Orthorhombic BaSrIr4Ge4 from first principles

This crystal was modelled from SrIr2Ge2 (I4/mmm) by replacing 50% of the Sr by Ca in an ordered pattern, then replacing Ca by Ba.

PBEsol: plane-wave DFT (our DFT code), gave the structure
HISS: hybrid DFT (our DFT code), relaxed for itself
MACE-MPA-0: machine-learned potential, relaxed for itself
r2SCAN: meta-GGA DFT (our DFT code), relaxed for itself

Computing times, on virtual CPUs of a shared AMD EPYC server
Method | k-points | One run
PBEsol (our DFT code) | 6×5×6 | 47 s on 1 CPU
r2SCAN (our DFT code) | 6×5×6 | 48 s on 1 CPU
r2SCAN+SOC (VASP) | 6×5×6 | not given
HISS (our DFT code) | 6×5×6 | 63 s on 8 CPUs
MACE-MPA-0 | n/a | under 1 s on 1 CPU
One run is the wall time to compute the 10-atom cell from scratch, at fixed geometry with those k-points, plus any analysis of its bands, orbitals and charges, which differs between methods.

HISS tends to make a metal's bands too wide and its moments too large, so a GGA is often nearer to measurement. HISS is a doubly range-separated hybrid on PBE, with exact exchange only at middle range. The density of states is a broadened average over interpolated bands, and can be 20% or more from the value at the Fermi level itself.

Formation energy (eV/atom): PBEsol gives −0.627, MACE-MPA-0 gives −0.618, r2SCAN gives −0.691
Volume per atom (Å³): PBEsol gives 19.39, HISS gives 19.67, MACE-MPA-0 gives 20.60, r2SCAN gives 20.13
Bulk modulus (GPa): PBEsol gives 94, MACE-MPA-0 gives 77, r2SCAN gives 82
Density of states at E_F (states/eV per atom): PBEsol gives 0.28, HISS gives 0.19, r2SCAN gives 0.24
Shear modulus (GPa): PBEsol gives 65, MACE-MPA-0 gives 48, r2SCAN gives 59
Debye temperature from elasticity (K): PBEsol gives 297, MACE-MPA-0 gives 258, r2SCAN gives 286

It has no band gap in PBEsol, and the states at the Fermi level are mainly Ir d and Ge p. It has none in HISS either. TM in the program VASP has no result, as its relaxation didn't settle in 14 steps.

At 0 K, PBEsol finds no imaginary vibration at the zone centre.

The crystal is orthorhombic (Cmmm). Its primitive cell in POSCAR format:
BaSrIr4Ge4
1.0
2.8913 -5.1613 0
0 0 -5.9196
3.3842 5.2862 0
Ge Ba Sr Ir
4 1 1 4
Direct
0.1317 0.5 0.2633
0.6358 0 0.2715
0.3642 0 0.7285
0.8683 0.5 0.7367
0 0 0
0.5 0.5 0
0 0.7467 0.5
0.5 0.2533 0.5
0.5 0.7467 0.5
0 0.2533 0.5